Relaxed structures: Cu2HgSiTe4

In Cu2HgSiTe4, a fraction x of the Cu atoms was replaced by Ag. Every composition used one cell of 8 atoms with 2 of these sites, and the atoms and the lattice relaxed.

Cu2HgSiTe4 (I-42m), relaxed in OFR2 (VASP):
{"group": "I-42m", "cell": {"a": 6.104, "c": 11.756}, "sites": [["Cu", "4d", 0, 0.5, 0.25], ["Hg", "2a", 0, 0, 0], ["Si", "2b", 0, 0, 0.5], ["Te", "8i", 0.23, 0.23, 0.6362]]}

Cu2HgSiTe4 (I-42m), relaxed in HSE12 (our DFT code):
{"group": "I-42m", "cell": {"a": 6.144, "c": 11.923}, "sites": [["Cu", "4d", 0, 0.5, 0.25], ["Hg", "2a", 0, 0, 0], ["Si", "2b", 0, 0, 0.5], ["Te", "8i", 0.2281, 0.2281, 0.6322]]}

CuAgHgSiTe4 (I-4), relaxed in OFR2 (VASP):
{"group": "I-4", "cell": {"a": 6.231, "c": 11.945}, "sites": [["Ag", "2d", 0, 0.5, 0.75], ["Cu", "2c", 0, 0.5, 0.25], ["Hg", "2a", 0, 0, 0], ["Si", "2b", 0, 0, 0.5], ["Te", "8g", 0.2154, 0.7585, 0.3698]]}

CuAgHgSiTe4 (I-4), relaxed in HSE12 (our DFT code):
{"group": "I-4", "cell": {"a": 6.237, "c": 12.234}, "sites": [["Ag", "2d", 0, 0.5, 0.75], ["Cu", "2c", 0, 0.5, 0.25], ["Hg", "2a", 0, 0, 0], ["Si", "2b", 0, 0, 0.5], ["Te", "8g", 0.2149, 0.7609, 0.3737]]}

CuAgHgSiTe4 (I-4), relaxed in LDA (CP2K):
{"group": "I-4", "cell": {"a": 6.183, "c": 11.94}, "sites": [["Ag", "2d", 0, 0.5, 0.75], ["Cu", "2c", 0, 0.5, 0.25], ["Hg", "2a", 0, 0, 0], ["Si", "2b", 0, 0, 0.5], ["Te", "8g", 0.2169, 0.7578, 0.3698]]}

Ag2HgSiTe4 (I-42m), relaxed in HSE06 (our DFT code):
{"group": "I-42m", "cell": {"a": 6.3, "c": 12.768}, "sites": [["Ag", "4d", 0, 0.5, 0.25], ["Hg", "2a", 0, 0, 0], ["Si", "2b", 0, 0, 0.5], ["Te", "8i", 0.2263, 0.2263, 0.6202]]}

Ag2HgSiTe4 (I-42m), relaxed in OFR2 (VASP):
{"group": "I-42m", "cell": {"a": 6.281, "c": 12.462}, "sites": [["Ag", "4d", 0, 0.5, 0.25], ["Hg", "2a", 0, 0, 0], ["Si", "2b", 0, 0, 0.5], ["Te", "8i", 0.2275, 0.2275, 0.6232]]}

Ag2HgSiTe4 (I-42m), relaxed in HSE12 (our DFT code):
{"group": "I-42m", "cell": {"a": 6.281, "c": 12.792}, "sites": [["Ag", "4d", 0, 0.5, 0.25], ["Hg", "2a", 0, 0, 0], ["Si", "2b", 0, 0, 0.5], ["Te", "8i", 0.2264, 0.2264, 0.6197]]}

Ag2HgSiTe4 (I-42m), relaxed in LDA (CP2K):
{"group": "I-42m", "cell": {"a": 6.244, "c": 12.382}, "sites": [["Ag", "4d", 0, 0.5, 0.25], ["Hg", "2a", 0, 0, 0], ["Si", "2b", 0, 0, 0.5], ["Te", "8i", 0.2288, 0.2288, 0.6237]]}
